Relaxed structures: Si4GeSn3

In Si4GeSn3, every Si atom was replaced by Zr, Ta or Pb. Each began in the structure of Si4GeSn3, and the atoms and the lattice relaxed within its symmetry.

Si4GeSn3 (P2), relaxed in BEEF-vdW (VASP):
{"group": "P2", "cell": {"a": 5.927, "b": 6.002, "c": 5.95, "beta": 90.36}, "sites": [["Ge", "1a", 0, 0.0228, 0], ["Si", "1b", 0, 0.4736, 0.5], ["Si", "1d", 0.5, 0.0254, 0.5], ["Si", "2e", 0.2413, 0.243, 0.2659], ["Sn", "1c", 0.5, 0.4748, 0], ["Sn", "2e", 0.243, 0.7587, 0.7358]]}

Si4GeSn3 (P2), relaxed in r2SCAN+rVV10 (our DFT code):
{"group": "P2", "cell": {"a": 5.848, "b": 5.904, "c": 5.86, "beta": 90.38}, "sites": [["Ge", "1a", 0, 0.022, 0], ["Si", "1b", 0, 0.4755, 0.5], ["Si", "1d", 0.5, 0.0239, 0.5], ["Si", "2e", 0.2408, 0.2426, 0.2641], ["Sn", "1c", 0.5, 0.4755, 0], ["Sn", "2e", 0.2428, 0.7589, 0.7372]]}

Pb4GeSn3 (P2), relaxed in LDA (VASP):
{"group": "P2", "cell": {"a": 6.522, "b": 6.558, "c": 6.583, "beta": 90.36}, "sites": [["Ge", "1a", 0, 0.0054, 0], ["Pb", "1b", 0, 0.4926, 0.5], ["Pb", "1d", 0.5, 0.0072, 0.5], ["Pb", "2e", 0.2422, 0.7595, 0.7642], ["Sn", "1c", 0.5, 0.4921, 0], ["Sn", "2e", 0.2402, 0.2418, 0.2342]]}

Pb4GeSn3 (P2), relaxed in BEEF-vdW (VASP):
{"group": "P2", "cell": {"a": 6.784, "b": 6.838, "c": 6.882, "beta": 90.42}, "sites": [["Ge", "1a", 0, 0.0063, 0], ["Pb", "1b", 0, 0.4907, 0.5], ["Pb", "1d", 0.5, 0.0079, 0.5], ["Pb", "2e", 0.2417, 0.7598, 0.7642], ["Sn", "1c", 0.5, 0.4918, 0], ["Sn", "2e", 0.2404, 0.2418, 0.2325]]}

Pb4GeSn3 (P2), relaxed in r2SCAN+rVV10 (our DFT code):
{"group": "P2", "cell": {"a": 6.583, "b": 6.617, "c": 6.645, "beta": 90.31}, "sites": [["Ge", "1a", 0, 0.0062, 0], ["Pb", "1b", 0, 0.4925, 0.5], ["Pb", "1d", 0.5, 0.0068, 0.5], ["Pb", "2e", 0.2418, 0.7595, 0.7642], ["Sn", "1c", 0.5, 0.4923, 0], ["Sn", "2e", 0.2404, 0.2416, 0.2342]]}

Pb4GeSn3 (P2), relaxed in HSE06 (our DFT code):
{"group": "P2", "cell": {"a": 6.614, "b": 6.648, "c": 6.668, "beta": 90.21}, "sites": [["Ge", "1a", 0, 0.0053, 0], ["Pb", "1b", 0, 0.4929, 0.5], ["Pb", "1d", 0.5, 0.0076, 0.5], ["Pb", "2e", 0.2425, 0.759, 0.7633], ["Sn", "1c", 0.5, 0.4926, 0], ["Sn", "2e", 0.2405, 0.2418, 0.2345]]}
